Orthorhombic Sr6SiGeO2 from first principles

Sr6SiGeO2 was built from Ca6SiGeO2 (Imm2; itself made from Ca3GeO by substitution) by replacing Ca by Sr, then rearranging the Si and Ge atoms into a pattern of space group Pmma.

How was it computed?
VASP relaxed the cell in PBE, with PBE PAW potentials (O, Si, Ge_d, Sr_sv), a 520 eV cutoff, Gaussian smearing of 0.02 eV. That geometry also served for the hybrid HSE06@PBE (GPAW). A copy was also relaxed with the machine-learned potential MACE-MPA-0.

Computing times, on virtual CPUs of a shared server
Method | k-points | One run
PBE (VASP) | 3×3×2 | not given
HSE06@PBE (GPAW) | 2×2×1 | 2.2 min on 8 CPUs
MACE-MPA-0 | n/a | under 1 s on 1 CPU
One run is the wall time to compute the 20-atom cell from scratch, at fixed geometry with those k-points, plus any analysis of its bands, orbitals and charges, which differs between methods.

Where are the atoms?
The crystal is orthorhombic (Pmma). Its primitive cell in POSCAR format:
Sr6SiGeO2
1.0
7.1605 0 0
0 0 -7.2007
0 10.1703 0
O Si Ge Sr
4 2 2 12
Direct
0 0.5 0.25
0.5 0 0.75
0.5 0 0.25
0 0.5 0.75
0 0.0065 0
0 0.9935 0.5
0.5 0.5065 0.5
0.5 0.4936 0
0.7506 0.7506 0.2858
0.2494 0.2495 0.7858
0.2494 0.7506 0.7141
0.7506 0.2495 0.2141
0.2494 0.7506 0.2858
0.7506 0.2495 0.7858
0.7506 0.7506 0.7141
0.2494 0.2495 0.2141
0 0.5687 0
0.5 0.0679 0.5
0.5 0.9322 0
0 0.4313 0.5

What does the calculation predict?
Method | Band gap (eV) | Formation energy (eV/atom) | Volume per atom (Å³)
PBE | 0.22 | −1.369 | 26.22
HSE06@PBE | 0.78 | n/a | n/a
MACE-MPA-0 | n/a | −1.430 | 25.67

The PBE gap is so narrow that the bands may be crossed or inverted.

What is known of its stability?
At 0 K, MACE-MPA-0 finds it unstable, with imaginary vibration at the zone centre (down to 27i cm⁻¹).